Relaxed structures: AgCu3In

In AgCu3In, every Cu atom was replaced by Ni or Au. Each began in the structure of AgCu3In, and the atoms and the lattice relaxed within its symmetry.

AgAu3In (P-1), held on the lattice of AgCu3In, relaxed in PBEsol (VASP):
{"group": "P-1", "cell": {"a": 4.828, "b": 4.949, "c": 6.729, "alpha": 68.71, "beta": 76.63, "gamma": 89.6}, "sites": [["Ag", "2i", 0.3496, 0.6729, 0.7953], ["Au", "1a", 0, 0, 0], ["Au", "1d", 0.5, 0, 0], ["Au", "2i", 0.1476, 0.4694, 0.2099], ["Au", "2i", 0.2216, 0.8981, 0.4025], ["In", "2i", 0.2805, 0.2916, 0.6009]]}
